Crystal record: Ni5Hg4Ga (P4/m)

Ni5Hg4Ga was built from Ni5Zn4Ga (P4/m; itself made from NiZn by substitution) by replacing Zn by Hg.

VASP relaxed the cell in PBE, with PBE PAW potentials (Ni, Ga_d, Hg), a 520 eV cutoff, Gaussian smearing of 0.1 eV. A copy was also relaxed with the machine-learned potential PET-OMat-S and r2SCAN (our DFT code).

Computing times, on virtual CPUs of a shared Intel Xeon (Granite Rapids) server
Method | k-points | One run
PBE (VASP) | 5×5×11 | not given
r2SCAN (our DFT code) | 5×5×11 | 2.7 min on 1 CPU
PET-OMat-S | n/a | under 1 s on 1 CPU
One run is the wall time to compute the 10-atom cell from scratch, at fixed geometry with those k-points, plus any analysis of its bands, orbitals and charges, which differs between methods.

The density of states is a broadened average over interpolated bands, and can be 20% or more from the value at the Fermi level itself. The properties listed below are for a state with no moment on Ni.

The crystal is tetragonal, P4/m (No. 83), with a = 7.115 Å, c = 2.995 Å. Its sites are Ni 1a (0, 0, 0), 4j (0.405, 0.240, 0); Hg 4k (0.086, 0.307, 1/2); Ga 1d (1/2, 1/2, 1/2).

Method | Formation energy (eV/atom) | Volume per atom (Å³) | Bulk modulus (GPa) | Density of states at E_F (states/eV per atom)
PBE | 0.085 | 15.16 | n/a | 0.61
PET-OMat-S | 0.099 | 15.06 | 118 | n/a
r2SCAN | 0.100 | 14.51 | n/a | 0.55

It has no band gap in PBE, and the states at the Fermi level are mainly Ni d.

At 0 K, PET-OMat-S finds no imaginary vibration in a supercell of 40 atoms. In PBE it is unstable against its elements.